Relaxed structures: K2Te

Shear strain was applied to K2Te between [001] and [110]. The strain is the decrease of the right angle between them, in hundredths of a radian. Only the atoms relaxed in the strained cells.

K2Te (Fm-3m), relaxed in LDA (Quantum ESPRESSO):
{"group": "Fm-3m", "cell": {"a": 7.897}, "sites": [["K", "8c", 0.25, 0.25, 0.25], ["Te", "4a", 0, 0, 0]]}

K2Te (Fm-3m), +2.25% shear strain between [001] and [110], relaxed in LDA (Quantum ESPRESSO):
{"group": "C2/m", "cell": {"a": 9.57, "b": 5.584, "c": 5.585, "beta": 124.4}, "sites": [["K", "4i", 0.2499, 0.5, 0.2538], ["Te", "2a", 0, 0, 0]]}

K2Te (Fm-3m), +4.5% shear strain between [001] and [110], relaxed in LDA (Quantum ESPRESSO):
{"group": "C2/m", "cell": {"a": 9.468, "b": 5.584, "c": 5.586, "beta": 123.54}, "sites": [["K", "4i", 0.2495, 0.5, 0.2573], ["Te", "2a", 0, 0, 0]]}

K2Te (Fm-3m), +6.75% shear strain between [001] and [110], relaxed in LDA (Quantum ESPRESSO):
{"group": "C2/m", "cell": {"a": 9.365, "b": 5.584, "c": 5.588, "beta": 122.67}, "sites": [["K", "4i", 0.2489, 0.5, 0.2605], ["Te", "2a", 0, 0, 0]]}
